Relaxed structures: Sn3Si5

A uniaxial stress strained Sn3Si5 along [100]. Positive strain is tensile. Indices refer to the conventional cell of the ordered crystal (Cmm2). The atoms and the rest of the lattice relaxed, so that the only stress is the imposed one.

Sn3Si5 (Cmm2), relaxed in PBEsol (GPAW):
{"group": "Cmm2", "cell": {"a": 8.186, "b": 8.277, "c": 5.874}, "sites": [["Si", "2b", 0, 0.5, 0.7741], ["Si", "4c", 0.25, 0.25, 0.2273], ["Si", "4e", 0, 0.2621, 0.0098], ["Sn", "2a", 0, 0, 0.776], ["Sn", "4d", 0.2403, 0.5, 0.4877]]}

Sn3Si5 (Cmm2), relaxed in LDA (CP2K):
{"group": "Cmm2", "cell": {"a": 8.107, "b": 8.18, "c": 5.796}, "sites": [["Si", "2b", 0, 0.5, 0.7728], ["Si", "4c", 0.25, 0.25, 0.2286], ["Si", "4e", 0, 0.2612, 0.0093], ["Sn", "2a", 0, 0, 0.7733], ["Sn", "4d", 0.2409, 0.5, 0.489]]}

Sn3Si5 (Cmm2), -2% uniaxial strain along [100], relaxed in PBEsol (GPAW):
{"group": "Cmm2", "cell": {"a": 8.022, "b": 8.286, "c": 5.925}, "sites": [["Si", "2b", 0, 0.5, 0.7741], ["Si", "4c", 0.25, 0.25, 0.2283], ["Si", "4e", 0, 0.2633, 0.0085], ["Sn", "2a", 0, 0, 0.781], ["Sn", "4d", 0.2415, 0.5, 0.4856]]}

Sn3Si5 (Cmm2), -2% uniaxial strain along [100], relaxed in LDA (CP2K):
{"group": "Cmm2", "cell": {"a": 7.943, "b": 8.191, "c": 5.84}, "sites": [["Si", "2b", 0, 0.5, 0.773], ["Si", "4c", 0.25, 0.25, 0.2298], ["Si", "4e", 0, 0.262, 0.0081], ["Sn", "2a", 0, 0, 0.777], ["Sn", "4d", 0.2417, 0.5, 0.4871]]}

Sn3Si5 (Cmm2), -1% uniaxial strain along [100], relaxed in PBEsol (GPAW):
{"group": "Cmm2", "cell": {"a": 8.104, "b": 8.283, "c": 5.898}, "sites": [["Si", "2b", 0, 0.5, 0.774], ["Si", "4c", 0.25, 0.25, 0.2279], ["Si", "4e", 0, 0.2627, 0.0092], ["Sn", "2a", 0, 0, 0.7783], ["Sn", "4d", 0.2408, 0.5, 0.4868]]}

Sn3Si5 (Cmm2), -1% uniaxial strain along [100], relaxed in LDA (CP2K):
{"group": "Cmm2", "cell": {"a": 8.024, "b": 8.185, "c": 5.818}, "sites": [["Si", "2b", 0, 0.5, 0.7729], ["Si", "4c", 0.25, 0.25, 0.2292], ["Si", "4e", 0, 0.2616, 0.0087], ["Sn", "2a", 0, 0, 0.7751], ["Sn", "4d", 0.2413, 0.5, 0.4881]]}

Sn3Si5 (Cmm2), +1% uniaxial strain along [100], relaxed in PBEsol (GPAW):
{"group": "Cmm2", "cell": {"a": 8.267, "b": 8.272, "c": 5.851}, "sites": [["Si", "2b", 0, 0.5, 0.7742], ["Si", "4c", 0.25, 0.25, 0.2267], ["Si", "4e", 0, 0.2617, 0.0104], ["Sn", "2a", 0, 0, 0.7742], ["Sn", "4d", 0.2399, 0.5, 0.4887]]}

Sn3Si5 (Cmm2), +1% uniaxial strain along [100], relaxed in LDA (CP2K):
{"group": "Cmm2", "cell": {"a": 8.175, "b": 8.186, "c": 5.773}, "sites": [["Si", "2b", 0, 0.5, 0.2271], ["Si", "4c", 0.25, 0.25, 0.772], ["Si", "4d", 0.2392, 0.5, 0.9901], ["Sn", "2a", 0, 0, 0.2285], ["Sn", "4e", 0, 0.2594, 0.5101]]}

Sn3Si5 (Cmm2), +2% uniaxial strain along [100], relaxed in PBEsol (GPAW):
{"group": "Cmm2", "cell": {"a": 8.266, "b": 8.349, "c": 5.827}, "sites": [["Si", "2b", 0, 0.5, 0.2257], ["Si", "4c", 0.25, 0.25, 0.774], ["Si", "4d", 0.2386, 0.5, 0.989], ["Sn", "2a", 0, 0, 0.2276], ["Sn", "4e", 0, 0.2605, 0.5104]]}

Sn3Si5 (Cmm2), +2% uniaxial strain along [100], relaxed in SCAN (VASP):
{"group": "Cmm2", "cell": {"a": 8.289, "b": 8.354, "c": 5.842}, "sites": [["Si", "2b", 0, 0.5, 0.2244], ["Si", "4c", 0.25, 0.25, 0.7746], ["Si", "4d", 0.2383, 0.5, 0.9893], ["Sn", "2a", 0, 0, 0.2282], ["Sn", "4e", 0, 0.2601, 0.5097]]}

Sn3Si5 (Cmm2), +2% uniaxial strain along [100], relaxed in LDA (CP2K):
{"group": "Cmm2", "cell": {"a": 8.17, "b": 8.267, "c": 5.75}, "sites": [["Si", "2b", 0, 0.5, 0.227], ["Si", "4c", 0.25, 0.25, 0.7726], ["Si", "4d", 0.2396, 0.5, 0.9896], ["Sn", "2a", 0, 0, 0.2304], ["Sn", "4e", 0, 0.2598, 0.5091]]}

Sn3Si5 (Cmm2), +2% uniaxial strain along [100], other dimensions held, relaxed in PBEsol (GPAW):
{"group": "Cmm2", "cell": {"a": 8.276, "b": 8.349, "c": 5.873}, "sites": [["Si", "2b", 0, 0.5, 0.2258], ["Si", "4c", 0.25, 0.25, 0.7737], ["Si", "4d", 0.2386, 0.5, 0.9892], ["Sn", "2a", 0, 0, 0.2276], ["Sn", "4e", 0, 0.2604, 0.5105]]}

Sn3Si5 (Cmm2), +2% uniaxial strain along [100], other dimensions held, relaxed in LDA (CP2K):
{"group": "Cmm2", "cell": {"a": 8.181, "b": 8.267, "c": 5.794}, "sites": [["Si", "2b", 0, 0.5, 0.2272], ["Si", "4c", 0.25, 0.25, 0.7723], ["Si", "4d", 0.2396, 0.5, 0.9898], ["Sn", "2a", 0, 0, 0.2302], ["Sn", "4e", 0, 0.2596, 0.5092]]}
